CaCdSe2 (P4/mmm)

This crystal was modelled from CaMgSe2 (P4/mmm) by replacing Mg by Cd.

Method
The geometry is from r2SCAN (VASP, 450 eV cutoff) under symmetry constraints. Values from PBEsol (VASP) and the machine-learned potential MACE-MPA-0 follow a separate relaxation.

Computing times, on virtual CPUs of a shared AMD EPYC server
Method | k-points | One run
r2SCAN (VASP) | 9×9×7 | not given
r2SCAN (GPAW) | 9×9×7 | 2.1 min on 4 CPUs
PBEsol (VASP) | 9×9×7 | not given
HLE17 (VASP) | 9×9×7 | not given
MS2 (GPAW) | 9×9×7 | 4.1 min on 2 CPUs
HSE06 (VASP) | 8×8×6 | not given
MACE-MPA-0 | n/a | under 1 s on 1 CPU
One run is the wall time to compute the 4-atom cell from scratch, at fixed geometry with those k-points, plus any analysis of its bands, orbitals and charges, which differs between methods. HSE06 (VASP) takes its exact exchange from every second k-point along each axis.

A machine-learned potential finds that this structure, once disturbed, distorts and gains at least 8 meV per atom. The density of states is a broadened average over interpolated bands, and can be 20% or more from the value at the Fermi level itself.

Properties
Property | Method and value
Formation energy (eV/atom) | r2SCAN gives −1.455, PBEsol gives −1.225, MACE-MPA-0 gives −1.246
Volume per atom (Å³) | r2SCAN gives 24.71, PBEsol gives 23.97, MACE-MPA-0 gives 25.45
Bulk modulus (GPa) | PBEsol gives 60, MACE-MPA-0 gives 50
Density of states at E_F (states/eV per atom) | r2SCAN gives 0.08, PBEsol gives 0.16
Shear modulus (GPa) | PBEsol gives 30, MACE-MPA-0 gives 26

It has no band gap in r2SCAN, and the states at the Fermi level are mainly Se p. HLE17 in the program VASP disagrees on the band gap, giving 0.34 eV.

Stability
At 0 K, PBEsol finds no imaginary vibration at the zone centre, though MACE-MPA-0 finds it unstable, with imaginary vibration in a supercell of 32 atoms (down to 48i cm⁻¹).

Structure
data_CaCdSe2
_symmetry_space_group_name_H-M 'P4/mmm'
_symmetry_Int_Tables_number 123
_cell_length_a 4.116
_cell_length_b 4.116
_cell_length_c 5.835
_cell_angle_alpha 90
_cell_angle_beta 90
_cell_angle_gamma 90
loop_
_atom_site_label
_atom_site_fract_x
_atom_site_fract_y
_atom_site_fract_z
Cd1 0.5 0.5 0.5
Ca1 0 0 0
Se1 0 0 0.5
Se2 0.5 0.5 0